Computed properties of VIr3O8 (C2/m)

This crystal was built from RuIr3O8 (C2/m; itself made from IrO2 by substitution) by replacing Ru by V.

VASP relaxed the cell in LDA, with PBE PAW potentials (O, V_sv, Ir), a 520 eV cutoff, Gaussian smearing of 0.1 eV. A copy was also relaxed with the machine-learned potential MACE-MPA-0.

Computing times, on virtual CPUs of a shared server
Method | k-points | One run
LDA (VASP) | 6×6×7 | 3 min on 4 CPUs
MACE-MPA-0 | n/a | under 1 s on 1 CPU
One run is the wall time to compute the 12-atom cell from scratch, at fixed geometry with those k-points, plus any analysis of its bands, orbitals and charges, which differs between methods.

The density of states is a broadened average over interpolated bands, and can be 20% or more from the value at the Fermi level itself. LDA often misses the gap of magnetic compounds like this one. The spins were started parallel, and another order may lie lower.

The crystal is monoclinic (C2/m). Its primitive cell in extended XYZ format, in Å:
12
Lattice="-0.0034 4.4569 3.0812 -0.0034 4.4569 -3.0812 -4.4585 0.0026 0" pbc="T T T"
O -1.383 3.612 -1.47
O -0.84 1.348 0
O -3.083 5.304 -1.47
O -3.625 7.568 0
O -1.383 3.612 1.47
O -0.905 5.819 0
O -3.083 5.304 1.47
O -3.56 3.097 0
V -2.233 4.458 0
Ir -2.229 0.001 0
Ir -0.002 2.228 1.541
Ir -0.002 2.228 -1.541

Formation energy (eV/atom): LDA gives −1.578
Spin moment per atom (μB): LDA gives 0.04
Volume per atom (Å³): LDA gives 10.20, MACE-MPA-0 gives 10.98
Bulk modulus (GPa): MACE-MPA-0 gives 240
Density of states within 0.4 eV of E_F (states/eV per atom): LDA gives 0.46

It has no band gap in LDA, and the states at the Fermi level are mainly Ir d, V d and O p.

At 0 K, MACE-MPA-0 finds no imaginary vibration in a supercell of 24 atoms.